Relaxed structures: W5Co3Pt2

Shear strain was applied to W5Co3Pt2 between [001] and [100]. The strain is the decrease of the right angle between them, in hundredths of a radian. Indices refer to the conventional cell of the ordered crystal (P4/mmm). Only the atoms relaxed in the strained cells.

W5Co3Pt2 (P4/mmm), +1.5% shear strain between [001] and [100], relaxed in PBE (VASP):
{"group": "P2/m", "cell": {"a": 2.699, "b": 2.699, "c": 19.381, "beta": 90.86}, "sites": [["Co", "1e", 0.5, 0.5, 0], ["Co", "2n", 0.4975, 0.5, 0.191], ["Pt", "2n", 0.4985, 0.5, 0.3921], ["W", "1c", 0, 0, 0.5], ["W", "2m", 0.0002, 0, 0.0942], ["W", "2m", 0.0007, 0, 0.282]]}

W5Co3Pt2 (P4/mmm), +3% shear strain between [001] and [100], relaxed in PBE (VASP):
{"group": "P2/m", "cell": {"a": 2.7, "b": 2.699, "c": 19.382, "beta": 91.72}, "sites": [["Co", "1e", 0.5, 0.5, 0], ["Co", "2n", 0.4949, 0.5, 0.191], ["Pt", "2n", 0.4969, 0.5, 0.3921], ["W", "1c", 0, 0, 0.5], ["W", "2m", 0.0005, 0, 0.0941], ["W", "2m", 0.0015, 0, 0.2819]]}

W5Co3Pt2 (P4/mmm), +4.5% shear strain between [001] and [100], relaxed in PBE (VASP):
{"group": "P2/m", "cell": {"a": 2.7, "b": 2.699, "c": 19.385, "beta": 92.58}, "sites": [["Co", "1e", 0.5, 0.5, 0], ["Co", "2n", 0.4921, 0.5, 0.191], ["Pt", "2n", 0.4949, 0.5, 0.3921], ["W", "1c", 0, 0, 0.5], ["W", "2m", 0.0007, 0, 0.0941], ["W", "2m", 0.0023, 0, 0.2818]]}
